Computed properties of Cd2Mg2STe3 (P3m1)

This crystal was modelled from Cd2Hg2STe3 (P3m1; itself made from CdTe by substitution) by replacing Hg by Mg.

r2SCAN: meta-GGA DFT (our DFT code), gave the structure
HSE06: hybrid DFT (our DFT code), relaxed for itself
PBEsol: plane-wave DFT (our DFT code), relaxed for itself

Computing times, on virtual CPUs of a shared AMD EPYC server
Method | k-points | One run
r2SCAN (our DFT code) | 7×7×2 | 52 s on 1 CPU
r2SCAN (VASP) | 7×7×2 | not given
PBEsol (our DFT code) | 7×7×2 | 36 s on 1 CPU
r2SCAN+SOC (our DFT code) | 7×7×2 | 45 s on 2 CPUs
revM11 (VASP) | 4×4×1 | not given
HSE06 (our DFT code) | 4×4×1 | 58 s on 1 CPU
One run is the wall time to compute the 8-atom cell from scratch, at fixed geometry with those k-points, plus any analysis of its bands, orbitals and charges, which differs between methods. Semilocal runs correct the energies, forces and stresses of HSE06 (our DFT code) for a coarse k-mesh, and a single run's time leaves them out.

Spin-orbit coupling is left out of the properties listed below, though the crystal holds Te. The formation energy's elemental references include the S8 molecule. The HSE06 k-mesh is coarse, which can put its gap about 0.1 eV off.

Property | Method and value
Band gap (eV) | r2SCAN gives 1.65, HSE06 gives 1.94, PBEsol gives 1.09
Formation energy (eV/atom) | r2SCAN gives −0.887, HSE06 gives −0.876, PBEsol gives −0.685
Volume per atom (Å³) | r2SCAN gives 31.68, HSE06 gives 31.70, PBEsol gives 30.99
Bulk modulus (GPa) | PBEsol gives 41
Harmonic-mean electron mass (m_e) | r2SCAN gives 0.178, HSE06 gives 0.178, PBEsol gives 0.139
Harmonic-mean hole mass (m_e) | r2SCAN gives 0.36, HSE06 gives 0.36, PBEsol gives 0.30

In r2SCAN the gap is direct; the valence edge is mainly Te p. revM11 typically makes a semiconductor's gap 4.3 eV too wide. The hybrid revM11 in the program VASP disagrees on the band gap, giving 6.09 eV.

At 0 K, r2SCAN finds no imaginary vibration at the zone centre, though PBEsol finds a vibration that is very soft or unstable.

The crystal is trigonal (P3m1). Its primitive cell in fractional coordinates:
a, b, c = 4.469, 4.469, 14.65 Å; α, β, γ = 90°, 90°, 120°
S 0 0 0.9462
Cd 0.6667 0.3333 0.5053
Cd 0 0 0.7725
Te 0.6667 0.3333 0.1734
Te 0 0 0.432
Te 0.6667 0.3333 0.6988
Mg 0.6667 0.3333 0.9817
Mg 0 0 0.2401